Relaxed structures: RbAgH2Br4

Films of RbAgH2Br4 were cut with (010) or (100) faces. Each has the bulk's composition, and bare surfaces. Indices refer to the conventional cell of the ordered crystal (I222). The in-plane lattice was held at the bulk's, and all atoms relaxed.

The (010) surface of RbAgH2Br4 (I222), 12.1 Å film, relaxed in HSE06:
24
Lattice="6.3023 0 0 0 9.0149 0 0 0 23.3605" pbc="T T F"
Br 1.375 1.843 6.145
Br 4.927 7.171 6.145
H 0.232 1.71 7.118
H 6.07 7.304 7.118
Ag 3.151 0 7.816
Rb 3.151 4.507 7.846
Br 5.015 1.668 8.478
Br 1.287 7.347 8.478
Br 1.84 2.793 10.596
Br 4.463 6.222 10.596
Rb 0 0 11.68
H 3.151 2.857 11.68
Ag 0 4.507 11.68
H 3.151 6.158 11.68
Br 4.463 2.793 12.764
Br 1.84 6.222 12.764
Br 1.287 1.668 14.883
Br 5.015 7.347 14.883
Ag 3.151 0 15.545
Rb 3.151 4.507 15.515
H 6.07 1.71 16.242
H 0.232 7.304 16.242
Br 4.927 1.843 17.216
Br 1.375 7.171 17.216

The (010) surface of RbAgH2Br4 (I222), 12.1 Å film, relaxed in PBEsol:
24
Lattice="6.1504 0 0 0 8.7293 0 0 0 23.3605" pbc="T T F"
Br 1.344 1.687 6.424
Br 4.807 7.043 6.424
H 0.126 1.591 7.514
H 6.025 7.138 7.514
Ag 3.075 0 7.673
Rb 3.075 4.365 7.819
Br 4.918 1.606 8.7
Br 1.233 7.123 8.7
Br 1.79 2.729 10.554
Br 4.36 6 10.554
Rb 0 0 11.68
H 3.075 2.805 11.68
Ag 0 4.365 11.68
H 3.075 5.924 11.68
Br 4.36 2.729 12.806
Br 1.79 6 12.806
Br 1.233 1.606 14.66
Br 4.918 7.123 14.66
Rb 3.075 4.365 15.542
Ag 3.075 0 15.687
H 6.025 1.591 15.847
H 0.126 7.138 15.847
Br 4.807 1.687 16.936
Br 1.344 7.043 16.936

The (010) surface of RbAgH2Br4 (I222), 12.1 Å film, relaxed in r2SCAN:
24
Lattice="6.3095 0 0 0 8.772 0 0 0 23.3605" pbc="T T F"
Br 1.372 1.675 6.387
Br 4.937 7.097 6.387
H 0.21 1.6 7.41
H 6.099 7.172 7.41
Rb 3.155 4.386 7.831
Ag 3.155 0 7.991
Br 5.064 1.651 8.697
Br 1.245 7.121 8.697
Br 1.859 2.721 10.571
Br 4.451 6.051 10.571
Rb 0 0 11.68
H 3.155 2.793 11.68
Ag 0 4.386 11.68
H 3.155 5.979 11.68
Br 4.451 2.721 12.79
Br 1.859 6.051 12.79
Br 1.245 1.651 14.664
Br 5.064 7.121 14.664
Ag 3.155 0 15.369
Rb 3.155 4.386 15.53
H 6.099 1.6 15.95
H 0.21 7.172 15.95
Br 4.937 1.675 16.974
Br 1.372 7.097 16.974

The (100) surface of RbAgH2Br4 (I222), 9.2 Å film, relaxed in HSE06:
24
Lattice="8.3233 0 0 0 9.0149 0 0 0 21.6958" pbc="T T F"
Br 1.198 2.691 6.228
Br 7.125 6.324 6.228
Rb 4.162 4.507 7.316
H 0.249 2.804 7.379
H 8.074 6.211 7.379
Br 7.154 2.803 8.94
Br 1.169 6.212 8.94
Ag 4.162 0 8.976
Br 3.054 2.163 9.553
Br 5.27 6.852 9.553
Rb 0 0 10.848
H 4.162 2.255 10.848
Ag 0 4.507 10.848
H 4.162 6.76 10.848
Br 5.27 2.163 12.142
Br 3.054 6.852 12.142
Ag 4.162 0 12.719
Br 1.169 2.803 12.756
Br 7.154 6.212 12.756
H 8.074 2.804 14.316
H 0.249 6.211 14.316
Rb 4.162 4.507 14.38
Br 7.125 2.691 15.468
Br 1.198 6.324 15.468

The (100) surface of RbAgH2Br4 (I222), 9.2 Å film, relaxed in PBEsol:
24
Lattice="8.0747 0 0 0 8.7293 0 0 0 21.6958" pbc="T T F"
Br 1.147 2.606 6.353
Br 6.928 6.124 6.353
Rb 4.037 4.365 7.194
H 0.166 2.735 7.542
H 7.909 5.994 7.542
Br 6.906 2.742 9
Br 1.169 5.987 9
Ag 4.037 0 9.309
Br 2.927 2.18 9.547
Br 5.147 6.55 9.547
Rb 0 0 10.848
H 4.037 2.345 10.848
Ag 0 4.365 10.848
H 4.037 6.384 10.848
Br 5.147 2.18 12.149
Br 2.927 6.55 12.149
Ag 4.037 0 12.387
Br 1.169 2.742 12.695
Br 6.906 5.987 12.695
H 7.909 2.735 14.154
H 0.166 5.994 14.154
Rb 4.037 4.365 14.502
Br 6.928 2.606 15.343
Br 1.147 6.124 15.343

The (100) surface of RbAgH2Br4 (I222), 9.2 Å film, relaxed in r2SCAN:
24
Lattice="8.0961 0 0 0 8.772 0 0 0 21.6958" pbc="T T F"
Br 1.144 2.57 6.218
Br 6.952 6.202 6.218
Rb 4.048 4.386 7.179
H 0.202 2.712 7.391
H 7.895 6.06 7.391
Br 6.915 2.733 8.92
Br 1.181 6.039 8.92
Ag 4.048 0 9.23
Br 2.919 2.202 9.566
Br 5.177 6.571 9.566
Rb 0 0 10.848
H 4.048 2.345 10.848
Ag 0 4.386 10.848
H 4.048 6.427 10.848
Br 5.177 2.202 12.13
Br 2.919 6.571 12.13
Ag 4.048 0 12.466
Br 1.181 2.733 12.776
Br 6.915 6.039 12.776
H 7.895 2.712 14.305
H 0.202 6.06 14.305
Rb 4.048 4.386 14.517
Br 6.952 2.57 15.477
Br 1.144 6.202 15.477
